Computed properties of CdMg3O4 (Amm2)

This crystal was derived from CdZn3O4 (Amm2; itself made from ZnO by substitution) by replacing Zn by Mg.

Method
PBEsol: plane-wave DFT (VASP), gave the structure
G0W0@PBE: many-body GW (VASP), at the PBEsol geometry
MACE-MPA-0: machine-learned potential, relaxed for itself
r2SCAN: meta-GGA DFT (Quantum ESPRESSO), at the PBEsol geometry

Computing times, on virtual CPUs of a shared server
Method | k-points | One run
PBEsol (VASP) | 7×4×4 | not given
r2SCAN (Quantum ESPRESSO) | 7×4×4 | 5.6 min on 2 CPUs
PBE0 (Quantum ESPRESSO) | 4×2×2 | 4.6 min on 6 CPUs
G0W0@PBE (VASP) | 3×2×2 | not given
MACE-MPA-0 | n/a | under 1 s on 1 CPU
One run is the wall time to compute the 8-atom cell from scratch, at fixed geometry with those k-points, plus any analysis of its bands, orbitals and charges, which differs between methods.

The G0W0@PBE gap is rough, as its k-mesh is coarse.

Structure
The crystal is orthorhombic, Amm2 (No. 38), with a = 3.326 Å, b = 7.904 Å, c = 8.222 Å. Its sites are O 4e (1/2, 0.190, 0.018), 2a (0, 0, 0.659), 2a (0, 0, 0.316); Mg 2b (1/2, 0, 0.182), 4d (0, 0.179, 0.494); Cd 2b (1/2, 0, 0.820). Mg has 4 O at 1.95 to 2.04 Å; Cd has 4 O at 2.13 to 2.22 Å.

Stability
At 0 K, PBEsol finds no imaginary vibration at the zone centre.

Properties
Band gap (eV): PBEsol gives 1.71, G0W0@PBE gives 3.33, r2SCAN gives 2.21
Formation energy (eV/atom): PBEsol gives −2.239, MACE-MPA-0 gives −2.314
Volume per atom (Å³): PBEsol gives 13.51, MACE-MPA-0 gives 13.92
Mean static permittivity: PBEsol gives 6.7
Bulk modulus (GPa): PBEsol gives 107, MACE-MPA-0 gives 90
Harmonic-mean electron mass (m_e): PBEsol gives 0.304
Harmonic-mean hole mass (m_e): PBEsol gives 1.24
Mean electronic permittivity: PBEsol gives 3.50

In PBEsol the gap is direct; the valence edge is mainly O p; the conduction edge is mainly O s and Cd s.